Relaxed structures: ScCdInO4

In ScCdInO4 at 7.5 GPa, every Sc atom was replaced by Al or Ga. Each began in the structure of ScCdInO4, and the atoms and the lattice relaxed at 7.5 GPa within its symmetry.

ScCdInO4 (R3m), at 7.5 GPa, relaxed in PBEsol (our DFT code):
{"group": "R3m", "cell": {"a": 3.398, "c": 27.321}, "sites": [["Cd", "3a", 0, 0, 0.7756], ["In", "3a", 0, 0, 0.9942], ["O", "3a", 0, 0, 0.1407], ["O", "3a", 0, 0, 0.2919], ["O", "3a", 0, 0, 0.698], ["O", "3a", 0, 0, 0.8842], ["Sc", "3a", 0, 0, 0.2155]]}

ScCdInO4 (R3m), at 7.5 GPa, relaxed in LDA (VASP):
{"group": "R3m", "cell": {"a": 3.378, "c": 27.13}, "sites": [["Cd", "3a", 0, 0, 0.7755], ["In", "3a", 0, 0, 0.9941], ["O", "3a", 0, 0, 0.1407], ["O", "3a", 0, 0, 0.292], ["O", "3a", 0, 0, 0.6978], ["O", "3a", 0, 0, 0.8845], ["Sc", "3a", 0, 0, 0.2156]]}

AlCdInO4 (R3m), at 7.5 GPa, relaxed in PBEsol (our DFT code):
{"group": "R3m", "cell": {"a": 3.261, "c": 26.701}, "sites": [["Al", "3a", 0, 0, 0.7842], ["Cd", "3a", 0, 0, 0.2225], ["In", "3a", 0, 0, 0.0092], ["O", "3a", 0, 0, 0.1157], ["O", "3a", 0, 0, 0.3016], ["O", "3a", 0, 0, 0.7142], ["O", "3a", 0, 0, 0.8525]]}

GaCdInO4 (R3m), at 7.5 GPa, relaxed in PBEsol (our DFT code):
{"group": "R3m", "cell": {"a": 3.322, "c": 26.766}, "sites": [["Cd", "3a", 0, 0, 0.2229], ["Ga", "3a", 0, 0, 0.7844], ["In", "3a", 0, 0, 0.0083], ["O", "3a", 0, 0, 0.1155], ["O", "3a", 0, 0, 0.3018], ["O", "3a", 0, 0, 0.7117], ["O", "3a", 0, 0, 0.8554]]}

GaCdInO4 (R3m), at 7.5 GPa, relaxed in LDA (VASP):
{"group": "R3m", "cell": {"a": 3.297, "c": 26.62}, "sites": [["Cd", "3a", 0, 0, 0.7769], ["Ga", "3a", 0, 0, 0.2157], ["In", "3a", 0, 0, 0.9916], ["O", "3a", 0, 0, 0.1449], ["O", "3a", 0, 0, 0.2882], ["O", "3a", 0, 0, 0.698], ["O", "3a", 0, 0, 0.8847]]}
